Relaxed structures: Fe4SeTe3

Sheets with different numbers of (001) layers were taken from layered Fe4SeTe3, stacked as in the bulk. Indices refer to the conventional cell of the ordered crystal (Amm2). On the tetragonal axes of the simpler crystal in which Se and Te aren't told apart, (001) is of the type {001}. Each sheet stands free in vacuum, and its atoms and in-plane lattice relaxed.

Fe4SeTe3 (Amm2), spin-polarized, relaxed in PBE+D3(BJ) (VASP):
{"group": "Amm2", "cell": {"a": 3.576, "b": 7.144, "c": 12.325}, "sites": [["Fe", "2b", 0.5, 0, 0.2531], ["Fe", "2b", 0.5, 0, 0.752], ["Fe", "4d", 0, 0.248, 0.7525], ["Se", "2a", 0, 0, 0.8823], ["Te", "2a", 0, 0, 0.4009], ["Te", "4e", 0.5, 0.2473, 0.1033]]}

A sheet of Fe4SeTe3 (Amm2), 1 layer, spin-polarized, relaxed in PBE+D3(BJ) (VASP):
8
Lattice="7.0835 0 0 0 3.5427 0 0 0 16.6676" pbc="T T F"
Te 3.542 0 6.469
Se 0 0 6.719
Fe 1.765 0 8.327
Fe 5.319 0 8.327
Fe 0 1.771 8.331
Fe 3.542 1.771 8.326
Te 1.77 1.771 10.189
Te 5.313 1.771 10.189

A sheet of Fe4SeTe3 (Amm2), 2 layers, spin-polarized, relaxed in PBE+D3(BJ) (VASP):
16
Lattice="7.0987 0 0 0 3.5594 0 0 0 22.8298" pbc="T T F"
Te 3.549 0 6.415
Se 0 0 6.692
Fe 1.778 0 8.285
Fe 5.321 0 8.285
Fe 0 1.78 8.308
Fe 3.549 1.78 8.259
Te 1.798 1.78 10.14
Te 5.301 1.78 10.14
Te 0 0 12.699
Se 3.549 0 12.909
Fe 1.796 0 14.535
Fe 5.303 0 14.535
Fe 0 1.78 14.543
Fe 3.549 1.78 14.521
Te 1.776 1.78 16.393
Te 5.322 1.78 16.393
